Relaxed structures: Zn2SiO4

Shear strain was applied to Zn2SiO4 between [001] and [010]. The strain is the decrease of the right angle between them, in hundredths of a radian. Only the atoms relaxed in the strained cells.

Zn2SiO4 (Pnma), relaxed in HSE06 (our DFT code):
{"group": "Pnma", "cell": {"a": 10.345, "b": 6.682, "c": 5.099}, "sites": [["O", "4c", 0.059, 0.75, 0.7622], ["O", "4c", 0.1147, 0.25, 0.6336], ["O", "8d", 0.1638, 0.0518, 0.1964], ["Si", "4c", 0.0934, 0.25, 0.3164], ["Zn", "8d", 0.1563, 0.5005, 0.8176]]}

Zn2SiO4 (Pnma), relaxed in N12 (VASP):
{"group": "Pnma", "cell": {"a": 10.306, "b": 6.637, "c": 5.074}, "sites": [["O", "4c", 0.0584, 0.75, 0.7627], ["O", "4c", 0.1146, 0.25, 0.6341], ["O", "8d", 0.1642, 0.0523, 0.1973], ["Si", "4c", 0.0934, 0.25, 0.3173], ["Zn", "8d", 0.1564, 0.5007, 0.8191]]}

Zn2SiO4 (Pnma), relaxed in r2SCAN+D4 (our DFT code):
{"group": "Pnma", "cell": {"a": 10.235, "b": 6.635, "c": 5.04}, "sites": [["O", "4c", 0.0614, 0.75, 0.7611], ["O", "4c", 0.1104, 0.25, 0.6491], ["O", "8d", 0.1623, 0.0488, 0.2106], ["Si", "4c", 0.0912, 0.25, 0.3278], ["Zn", "8d", 0.1559, 0.5004, 0.829]]}

Zn2SiO4 (Pnma), +1.5% shear strain between [001] and [010], relaxed in HSE06 (our DFT code):
{"group": "P2_1/c", "cell": {"a": 5.098, "b": 10.348, "c": 8.345, "beta": 126.79}, "sites": [["O", "4e", 0.1169, 0.6147, 0.2505], ["O", "4e", 0.2491, 0.1633, 0.0516], ["O", "4e", 0.357, 0.6647, 0.0522], ["O", "4e", 0.4881, 0.5588, 0.7507], ["Si", "4e", 0.4341, 0.5936, 0.2504], ["Zn", "4e", 0.1823, 0.6559, 0.5021], ["Zn", "4e", 0.3145, 0.1563, 0.4991]]}

Zn2SiO4 (Pnma), +1.5% shear strain between [001] and [010], relaxed in PBEsol (our DFT code):
{"group": "P2_1/c", "cell": {"a": 5.069, "b": 10.297, "c": 8.299, "beta": 126.79}, "sites": [["O", "4e", 0.1067, 0.6123, 0.2506], ["O", "4e", 0.2531, 0.1625, 0.0477], ["O", "4e", 0.3454, 0.6644, 0.0484], ["O", "4e", 0.4876, 0.5606, 0.7511], ["Si", "4e", 0.4279, 0.5926, 0.2503], ["Zn", "4e", 0.1757, 0.6555, 0.5023], ["Zn", "4e", 0.3208, 0.1565, 0.4988]]}

Zn2SiO4 (Pnma), +1.5% shear strain between [001] and [010], relaxed in r2SCAN (our DFT code):
{"group": "P2_1/c", "cell": {"a": 5.064, "b": 10.279, "c": 8.303, "beta": 126.72}, "sites": [["O", "4e", 0.1072, 0.6122, 0.2507], ["O", "4e", 0.2558, 0.1622, 0.0494], ["O", "4e", 0.3461, 0.6637, 0.05], ["O", "4e", 0.489, 0.5606, 0.7508], ["Si", "4e", 0.427, 0.5922, 0.2504], ["Zn", "4e", 0.1753, 0.6557, 0.5022], ["Zn", "4e", 0.3211, 0.1562, 0.4988]]}

Zn2SiO4 (Pnma), +1.5% shear strain between [001] and [010], relaxed in N12 (VASP):
{"group": "P2_1/c", "cell": {"a": 5.075, "b": 10.307, "c": 8.293, "beta": 126.86}, "sites": [["O", "4e", 0.1163, 0.6144, 0.2505], ["O", "4e", 0.2504, 0.1637, 0.0519], ["O", "4e", 0.3563, 0.6652, 0.0527], ["O", "4e", 0.4876, 0.5582, 0.7507], ["Si", "4e", 0.4332, 0.5935, 0.2505], ["Zn", "4e", 0.1811, 0.6561, 0.5022], ["Zn", "4e", 0.3164, 0.1566, 0.4992]]}

Zn2SiO4 (Pnma), +1.5% shear strain between [001] and [010], relaxed in r2SCAN+D4 (our DFT code):
{"group": "P2_1/c", "cell": {"a": 5.04, "b": 10.235, "c": 8.272, "beta": 126.67}, "sites": [["O", "4e", 0.1016, 0.6103, 0.2507], ["O", "4e", 0.2603, 0.1616, 0.0484], ["O", "4e", 0.3397, 0.663, 0.0491], ["O", "4e", 0.4896, 0.5615, 0.7507], ["Si", "4e", 0.4226, 0.5912, 0.2505], ["Zn", "4e", 0.1709, 0.6557, 0.5023], ["Zn", "4e", 0.3253, 0.1561, 0.4987]]}

Zn2SiO4 (Pnma), +3% shear strain between [001] and [010], relaxed in HSE06 (our DFT code):
{"group": "P2_1/c", "cell": {"a": 5.098, "b": 10.348, "c": 8.284, "beta": 126.24}, "sites": [["O", "4e", 0.1173, 0.6147, 0.251], ["O", "4e", 0.2501, 0.1627, 0.0514], ["O", "4e", 0.3585, 0.6655, 0.0524], ["O", "4e", 0.4886, 0.5587, 0.7513], ["Si", "4e", 0.4345, 0.5937, 0.2508], ["Zn", "4e", 0.1816, 0.6556, 0.5037], ["Zn", "4e", 0.311, 0.1565, 0.4977]]}

Zn2SiO4 (Pnma), +3% shear strain between [001] and [010], relaxed in PBEsol (our DFT code):
{"group": "P2_1/c", "cell": {"a": 5.07, "b": 10.297, "c": 8.238, "beta": 126.24}, "sites": [["O", "4e", 0.1073, 0.6122, 0.2512], ["O", "4e", 0.254, 0.1618, 0.0473], ["O", "4e", 0.3471, 0.6652, 0.0488], ["O", "4e", 0.4881, 0.5605, 0.7517], ["Si", "4e", 0.4284, 0.5927, 0.2508], ["Zn", "4e", 0.175, 0.6553, 0.504], ["Zn", "4e", 0.317, 0.1566, 0.4972]]}

Zn2SiO4 (Pnma), +3% shear strain between [001] and [010], relaxed in r2SCAN (our DFT code):
{"group": "P2_1/c", "cell": {"a": 5.064, "b": 10.279, "c": 8.243, "beta": 126.17}, "sites": [["O", "4e", 0.1078, 0.6121, 0.2513], ["O", "4e", 0.2567, 0.1615, 0.0491], ["O", "4e", 0.3477, 0.6645, 0.0504], ["O", "4e", 0.4896, 0.5605, 0.7515], ["Si", "4e", 0.4274, 0.5922, 0.2509], ["Zn", "4e", 0.1746, 0.6554, 0.504], ["Zn", "4e", 0.3173, 0.1564, 0.4972]]}

Zn2SiO4 (Pnma), +3% shear strain between [001] and [010], relaxed in N12 (VASP):
{"group": "P2_1/c", "cell": {"a": 5.075, "b": 10.307, "c": 8.233, "beta": 126.32}, "sites": [["O", "4e", 0.1194, 0.6151, 0.251], ["O", "4e", 0.2484, 0.1627, 0.0514], ["O", "4e", 0.3614, 0.6657, 0.0532], ["O", "4e", 0.4888, 0.5585, 0.7514], ["Si", "4e", 0.4359, 0.5936, 0.251], ["Zn", "4e", 0.1828, 0.6562, 0.5038], ["Zn", "4e", 0.3094, 0.157, 0.4978]]}

Zn2SiO4 (Pnma), +3% shear strain between [001] and [010], relaxed in r2SCAN+D4 (our DFT code):
{"group": "P2_1/c", "cell": {"a": 5.041, "b": 10.235, "c": 8.212, "beta": 126.13}, "sites": [["O", "4e", 0.1022, 0.6103, 0.2515], ["O", "4e", 0.2612, 0.161, 0.0481], ["O", "4e", 0.3413, 0.6638, 0.0495], ["O", "4e", 0.4903, 0.5614, 0.7515], ["Si", "4e", 0.4231, 0.5913, 0.251], ["Zn", "4e", 0.1703, 0.6554, 0.5042], ["Zn", "4e", 0.3213, 0.1562, 0.497]]}

Zn2SiO4 (Pnma), +4.5% shear strain between [001] and [010], relaxed in HSE06 (our DFT code):
{"group": "P2_1/c", "cell": {"a": 5.099, "b": 10.348, "c": 8.224, "beta": 125.7}, "sites": [["O", "4e", 0.1177, 0.6146, 0.2515], ["O", "4e", 0.251, 0.1621, 0.051], ["O", "4e", 0.3601, 0.6663, 0.0528], ["O", "4e", 0.489, 0.5586, 0.7519], ["Si", "4e", 0.4349, 0.5937, 0.2513], ["Zn", "4e", 0.1809, 0.6554, 0.5053], ["Zn", "4e", 0.3076, 0.1566, 0.4964]]}

Zn2SiO4 (Pnma), +4.5% shear strain between [001] and [010], relaxed in PBEsol (our DFT code):
{"group": "P2_1/c", "cell": {"a": 5.07, "b": 10.297, "c": 8.178, "beta": 125.69}, "sites": [["O", "4e", 0.1078, 0.6122, 0.2517], ["O", "4e", 0.2548, 0.1612, 0.047], ["O", "4e", 0.3489, 0.6659, 0.0492], ["O", "4e", 0.4887, 0.5605, 0.7523], ["Si", "4e", 0.4289, 0.5927, 0.2513], ["Zn", "4e", 0.1744, 0.6552, 0.5057], ["Zn", "4e", 0.3133, 0.1568, 0.4958]]}

Zn2SiO4 (Pnma), +4.5% shear strain between [001] and [010], relaxed in r2SCAN (our DFT code):
{"group": "P2_1/c", "cell": {"a": 5.065, "b": 10.279, "c": 8.183, "beta": 125.62}, "sites": [["O", "4e", 0.1084, 0.612, 0.252], ["O", "4e", 0.2576, 0.1609, 0.0487], ["O", "4e", 0.3494, 0.6654, 0.0508], ["O", "4e", 0.4901, 0.5604, 0.7522], ["Si", "4e", 0.4279, 0.5923, 0.2514], ["Zn", "4e", 0.1739, 0.6551, 0.5058], ["Zn", "4e", 0.3136, 0.1565, 0.4957]]}

Zn2SiO4 (Pnma), +4.5% shear strain between [001] and [010], relaxed in N12 (VASP):
{"group": "P2_1/c", "cell": {"a": 5.076, "b": 10.307, "c": 8.173, "beta": 125.77}, "sites": [["O", "4e", 0.1199, 0.6151, 0.2515], ["O", "4e", 0.2492, 0.162, 0.0513], ["O", "4e", 0.3628, 0.6664, 0.0533], ["O", "4e", 0.4895, 0.5585, 0.752], ["Si", "4e", 0.4363, 0.5936, 0.2514], ["Zn", "4e", 0.1824, 0.656, 0.5055], ["Zn", "4e", 0.3057, 0.1572, 0.4964]]}

Zn2SiO4 (Pnma), +4.5% shear strain between [001] and [010], relaxed in r2SCAN+D4 (our DFT code):
{"group": "P2_1/c", "cell": {"a": 5.041, "b": 10.235, "c": 8.152, "beta": 125.58}, "sites": [["O", "4e", 0.1028, 0.6102, 0.2522], ["O", "4e", 0.2621, 0.1603, 0.0477], ["O", "4e", 0.3429, 0.6647, 0.0499], ["O", "4e", 0.4909, 0.5612, 0.7523], ["Si", "4e", 0.4234, 0.5914, 0.2515], ["Zn", "4e", 0.1697, 0.6551, 0.5061], ["Zn", "4e", 0.3176, 0.1564, 0.4953]]}
